Relaxed structures: Ga3PAsSb

In Ga3PAsSb, one Ga atom in 12 (site 6 of 6) was replaced by Si, Cd or Sn. All runs used one cell of 24 atoms, in which the atoms and the lattice relaxed.

Ga3PAsSb (Pm), relaxed in r2SCAN (our DFT code):
{"group": "Pm", "cell": {"a": 5.724, "b": 4.067, "c": 12.228, "beta": 90.03}, "sites": [["As", "1b", 0.7472, 0.5, 0.9959], ["As", "1b", 0.7506, 0.5, 0.6818], ["Ga", "1a", 0.0275, 0, 0.3147], ["Ga", "1a", 0.9945, 0, 0.6854], ["Ga", "1a", 0.9969, 0, 0.997], ["Ga", "1b", 0.4786, 0.5, 0.1526], ["Ga", "1b", 0.4798, 0.5, 0.8377], ["Ga", "1b", 0.527, 0.5, 0.5125], ["P", "1a", 0.2471, 0, 0.84], ["P", "1a", 0.2505, 0, 0.1521], ["Sb", "1a", 0.2497, 0, 0.5049], ["Sb", "1b", 0.7506, 0.5, 0.3254]]}

Ga3PAsSb (Pm), relaxed in PBEsol (our DFT code):
{"group": "Pm", "cell": {"a": 5.714, "b": 4.055, "c": 12.201, "beta": 90.03}, "sites": [["As", "1b", 0.7474, 0.5, 0.9958], ["As", "1b", 0.7507, 0.5, 0.6823], ["Ga", "1a", 0.0285, 0, 0.3143], ["Ga", "1a", 0.9948, 0, 0.6858], ["Ga", "1a", 0.9967, 0, 0.9969], ["Ga", "1b", 0.478, 0.5, 0.1523], ["Ga", "1b", 0.4787, 0.5, 0.8379], ["Ga", "1b", 0.5281, 0.5, 0.5126], ["P", "1a", 0.2475, 0, 0.8402], ["P", "1a", 0.2509, 0, 0.1517], ["Sb", "1a", 0.2487, 0, 0.5048], ["Sb", "1b", 0.7499, 0.5, 0.3253]]}

Ga3PAsSb (Pm), relaxed in SOGGA (VASP):
{"group": "Pm", "cell": {"a": 5.682, "b": 4.041, "c": 12.15, "beta": 90.03}, "sites": [["As", "1b", 0.7476, 0.5, 0.9959], ["As", "1b", 0.7509, 0.5, 0.6826], ["Ga", "1a", 0.0286, 0, 0.3139], ["Ga", "1a", 0.9949, 0, 0.6859], ["Ga", "1a", 0.9966, 0, 0.9968], ["Ga", "1b", 0.4774, 0.5, 0.1524], ["Ga", "1b", 0.4782, 0.5, 0.838], ["Ga", "1b", 0.5281, 0.5, 0.5128], ["P", "1a", 0.2478, 0, 0.8403], ["P", "1a", 0.2512, 0, 0.1514], ["Sb", "1a", 0.2487, 0, 0.5047], ["Sb", "1b", 0.75, 0.5, 0.3252]]}

Si substituting for Ga (site 6 of 6) in Ga3PAsSb (Pm), 1 in 12, relaxed in r2SCAN (our DFT code):
24
Lattice="-5.6526 -4.1305 0.005 5.6526 -4.1305 -0.005 -0.0107 -4.1305 12.1872" pbc="T T T"
Ga -0.021 -4.094 0.012
Ga -0.021 -0.037 0.012
As -1.429 -2.065 0.057
Ga -2.987 -6.196 1.948
P -4.265 -4.121 1.942
P 1.388 -4.14 1.937
Ga 2.692 -6.196 1.988
Ga -0.054 -8.261 3.824
As -1.413 -6.196 3.843
Ga -0.054 -4.131 3.824
As 4.238 -6.196 3.903
Ga -2.681 -6.196 5.92
Sb 1.406 -8.269 6.037
Ga 2.959 -6.196 5.984
Sb 1.406 -4.122 6.037
Sb -1.427 -6.196 8.224
Sb 4.273 -6.196 8.297
Ga 0.163 -8.219 8.374
Ga 0.163 -4.172 8.374
P -4.163 -8.316 10.342
P 1.489 -8.206 10.337
Ga -2.985 -6.196 10.339
Si 2.656 -6.196 10.332
As -1.45 -10.326 12.173

Si substituting for Ga (site 6 of 6) in Ga3PAsSb (Pm), 1 in 12, relaxed in PBEsol (our DFT code):
24
Lattice="-5.64 -4.116 0.0052 5.64 -4.116 -0.0052 -0.0111 -4.116 12.1635" pbc="T T T"
Ga -0.02 -4.082 0.011
Ga -0.02 -0.034 0.011
As -1.425 -2.058 0.06
Ga -2.983 -6.174 1.942
P -4.255 -4.106 1.935
P 1.386 -4.126 1.93
Ga 2.683 -6.174 1.987
Ga -0.053 -8.232 3.813
As -1.408 -6.174 3.829
Ga -0.053 -4.116 3.813
As 4.229 -6.174 3.896
Ga -2.675 -6.174 5.903
Sb 1.398 -8.24 6.025
Ga 2.955 -6.174 5.976
Sb 1.398 -4.108 6.025
Sb -1.432 -6.174 8.207
Sb 4.264 -6.174 8.284
Ga 0.164 -8.187 8.362
Ga 0.164 -4.161 8.362
P -4.153 -8.284 10.326
P 1.487 -8.18 10.321
Ga -2.979 -6.174 10.321
Si 2.651 -6.174 10.31
As -1.444 -10.29 12.151

Si substituting for Ga (site 6 of 6) in Ga3PAsSb (Pm), 1 in 12, relaxed in SOGGA (VASP):
24
Lattice="-5.5943 -4.1122 0.0046 5.5943 -4.1122 -0.0046 -0.0099 -4.1122 12.0916" pbc="T T T"
Ga -0.027 -4.078 0.013
Ga -0.027 -0.034 0.013
As -1.409 -2.056 0.061
Ga -2.972 -6.168 1.919
P -4.214 -4.102 1.919
P 1.381 -4.123 1.915
Ga 2.65 -6.168 1.972
Ga -0.054 -8.224 3.785
As -1.396 -6.168 3.794
Ga -0.054 -4.113 3.785
As 4.198 -6.168 3.868
Ga -2.651 -6.168 5.861
Ga 2.935 -6.168 5.941
Sb 1.385 -8.232 5.993
Sb 1.385 -4.104 5.993
Sb -1.421 -6.168 8.158
Sb 4.237 -6.168 8.235
Ga 0.168 -8.178 8.323
Ga 0.168 -4.159 8.323
P -4.112 -8.277 10.274
P 1.483 -8.172 10.269
Ga -2.961 -6.168 10.263
Si 2.624 -6.168 10.254
As -1.422 -10.281 12.079

Cd substituting for Ga (site 6 of 6) in Ga3PAsSb (Pm), 1 in 12, relaxed in r2SCAN (our DFT code):
24
Lattice="-5.8191 -4.0269 -0.0021 5.8191 -4.0269 0.0021 0.0046 -4.0269 12.32" pbc="T T T"
As -1.472 -2.013 0.027
Ga -0.029 -8.021 0.068
Ga -0.029 -4.06 0.068
As -1.45 -6.04 0.173
Ga -2.999 -6.04 2.044
Ga 2.804 -6.04 1.954
P -4.361 -4.035 1.972
P 1.458 -4.019 1.974
As 4.393 -6.04 3.844
Ga -0.002 -8.049 3.855
Ga -0.002 -4.032 3.855
As -1.439 -6.04 3.961
Ga 3.143 -6.04 5.911
Ga -2.689 -6.04 6.041
Sb 1.462 -8.044 6.087
Sb 1.462 -4.036 6.087
Sb 4.318 -6.04 8.207
Ga 0.192 -8.101 8.432
Sb -1.46 -6.04 8.351
Ga 0.192 -3.98 8.432
P 1.357 -8.155 10.456
P -4.462 -7.952 10.454
Ga -3.081 -6.04 10.467
Cd 2.739 -6.04 10.478

Cd substituting for Ga (site 6 of 6) in Ga3PAsSb (Pm), 1 in 12, relaxed in PBEsol (our DFT code):
24
Lattice="-5.8065 -4.0084 -0.0017 5.8065 -4.0084 0.0017 0.0037 -4.0084 12.2814" pbc="T T T"
As -1.465 -2.004 0.026
Ga -0.027 -7.984 0.069
Ga -0.027 -4.041 0.069
As -1.453 -6.013 0.163
Ga 2.794 -6.013 1.943
Ga -2.998 -6.013 2.036
P -4.35 -4.016 1.963
P 1.456 -4.001 1.965
Ga 0 -8.011 3.84
As 4.385 -6.013 3.823
Ga 0 -4.015 3.84
As -1.437 -6.013 3.944
Ga 3.139 -6.013 5.89
Ga -2.681 -6.013 6.024
Sb 1.452 -8.007 6.07
Sb 1.452 -4.019 6.07
Sb 4.296 -6.013 8.192
Sb -1.458 -6.013 8.329
Ga 0.192 -8.068 8.411
Ga 0.192 -3.957 8.411
P 1.362 -8.11 10.429
P -4.445 -7.924 10.427
Ga -3.073 -6.013 10.436
Cd 2.728 -6.013 10.446

Cd substituting for Ga (site 6 of 6) in Ga3PAsSb (Pm), 1 in 12, relaxed in SOGGA (VASP):
24
Lattice="-5.7859 -3.988 -0.0015 5.7859 -3.988 0.0015 0.0034 -3.988 12.2386" pbc="T T T"
As -1.458 -1.994 0.025
Ga -0.027 -7.944 0.07
Ga -0.027 -4.02 0.07
As -1.448 -5.982 0.169
Ga 2.779 -5.982 1.932
Ga -2.992 -5.982 2.033
P -4.334 -3.995 1.955
P 1.451 -3.98 1.956
Ga 0.001 -7.969 3.823
As 4.37 -5.982 3.799
Ga 0.001 -3.995 3.823
As -1.434 -5.982 3.93
Ga 3.133 -5.982 5.859
Sb 1.442 -7.965 6.049
Ga -2.668 -5.982 6.006
Sb 1.442 -3.999 6.049
Sb 4.276 -5.982 8.16
Sb -1.453 -5.982 8.304
Ga 0.197 -8.028 8.386
Ga 0.197 -3.936 8.386
P 1.355 -8.071 10.397
P -4.431 -7.881 10.396
Ga -3.062 -5.982 10.401
Cd 2.722 -5.982 10.41

Sn substituting for Ga (site 6 of 6) in Ga3PAsSb (Pm), 1 in 12, relaxed in r2SCAN (our DFT code):
24
Lattice="-5.7316 -4.1595 -0.0013 5.7316 -4.1595 0.0013 0.0029 -4.1595 12.2929" pbc="T T T"
Ga -0.02 -8.315 0.08
Ga -0.02 -4.164 0.08
As -1.426 -2.08 0.054
As -1.409 -6.239 0.172
Ga 2.746 -6.239 1.99
P -4.298 -4.155 1.978
P 1.434 -4.164 1.979
Ga -3.017 -6.239 2.059
Ga -0.039 -8.32 3.86
As -1.405 -6.239 3.931
As 4.322 -6.239 3.885
Ga -0.039 -4.159 3.86
Ga 2.982 -6.239 5.918
Ga -2.689 -6.239 6.006
Sb 1.456 -8.333 6.068
Sb 1.456 -4.145 6.068
Sb 4.353 -6.239 8.165
Sb -1.395 -6.239 8.309
Ga 0.16 -8.325 8.392
Ga 0.16 -4.154 8.392
P 1.372 -8.489 10.424
P -4.36 -8.149 10.423
Ga -2.959 -6.239 10.424
Sn 2.662 -6.239 10.412

Sn substituting for Ga (site 6 of 6) in Ga3PAsSb (Pm), 1 in 12, relaxed in PBEsol (our DFT code):
24
Lattice="-5.7179 -4.1438 -0.0007 5.7179 -4.1438 0.0007 0.0016 -4.1438 12.2677" pbc="T T T"
Ga -0.02 -8.284 0.081
Ga -0.02 -4.147 0.081
As -1.418 -2.072 0.058
As -1.404 -6.216 0.174
Ga 2.739 -6.216 1.986
P -4.285 -4.138 1.973
P 1.433 -4.15 1.974
Ga -3.013 -6.216 2.052
Ga -0.039 -8.288 3.849
Ga -0.039 -4.144 3.849
As -1.403 -6.216 3.918
As 4.312 -6.216 3.875
Ga 2.971 -6.216 5.903
Ga -2.682 -6.216 5.991
Sb 1.445 -8.303 6.056
Sb 1.445 -4.128 6.056
Sb 4.34 -6.216 8.145
Sb -1.394 -6.216 8.288
Ga 0.162 -8.292 8.379
Ga 0.162 -4.139 8.379
P 1.367 -8.458 10.408
P -4.351 -8.117 10.407
Ga -2.944 -6.216 10.404
Sn 2.652 -6.216 10.389

Sn substituting for Ga (site 6 of 6) in Ga3PAsSb (Pm), 1 in 12, relaxed in SOGGA (VASP):
24
Lattice="-5.669 -4.1405 -0.0024 5.669 -4.1405 0.0024 0.0051 -4.1405 12.2028" pbc="T T T"
Ga -0.024 -8.28 0.085
Ga -0.024 -4.141 0.085
As -1.4 -2.07 0.061
As -1.39 -6.211 0.176
Ga -3.003 -6.211 2.039
Ga 2.7 -6.211 1.973
P -4.241 -4.137 1.958
P 1.428 -4.144 1.961
Ga -0.041 -8.284 3.819
As 4.277 -6.211 3.847
Ga -0.041 -4.137 3.819
As -1.383 -6.211 3.885
Ga 2.946 -6.211 5.87
Sb 1.434 -8.301 6.023
Ga -2.648 -6.211 5.955
Sb 1.434 -4.12 6.023
Sb 4.301 -6.211 8.109
Sb -1.373 -6.211 8.245
Ga 0.167 -8.288 8.341
Ga 0.167 -4.134 8.341
Sn 2.618 -6.211 10.344
P 1.364 -8.452 10.359
P -4.305 -8.11 10.357
Ga -2.914 -6.211 10.352
